Computed properties of In3Ga4Ge2 (P-62m)

The starting structure is a calculated one from the Alexandria database (agm002373174).

Structure relaxed by r2SCAN in the program VASP. Relaxed separately: PBEsol (GPAW) and the machine-learned potential SevenNet-l3i5.

Computing times, on virtual CPUs of a shared AMD EPYC server
Method | k-points | One run
r2SCAN (VASP) | 5×5×8 | not given
r2SCAN (GPAW) | 5×5×8 | 6.3 min on 8 CPUs
PBEsol (GPAW) | 5×5×8 | 2.2 min on 2 CPUs
SevenNet-l3i5 | n/a | under 1 s on 1 CPU
One run is the wall time to compute the 9-atom cell from scratch, at fixed geometry with those k-points, plus any analysis of its bands, orbitals and charges, which differs between methods.

The density of states is a broadened average over interpolated bands, and can be 20% or more from the value at the Fermi level itself.

The crystal is hexagonal (P-62m). Its primitive cell in extended XYZ format, in Å:
9
Lattice="7.1577 0 0 -3.5789 6.1988 0 0 0 4.3275" pbc="T T T"
Ga 0 0 0
Ga 5.336 0 2.164
Ga 0.911 1.577 2.164
Ga -2.668 4.621 2.164
Ge 0 4.133 2.164
Ge 3.579 2.066 2.164
In 2.917 0 0
In 2.12 3.672 0
In -1.459 2.527 0

Property | Method and value
Formation energy (eV/atom) | r2SCAN gives 0.131, PBEsol gives 0.046, SevenNet-l3i5 gives 0.069
Volume per atom (Å³) | r2SCAN gives 21.33, PBEsol gives 20.77, SevenNet-l3i5 gives 22.01
Bulk modulus (GPa) | PBEsol gives 59
Density of states at E_F (states/eV per atom) | r2SCAN gives 0.36, PBEsol gives 0.41
Highest phonon at Γ (cm⁻¹) | PBEsol gives 157, SevenNet-l3i5 gives 122

It has no band gap in r2SCAN.

At 0 K, SevenNet-l3i5 finds a vibration that is very soft or unstable. In r2SCAN it is unstable against its elements.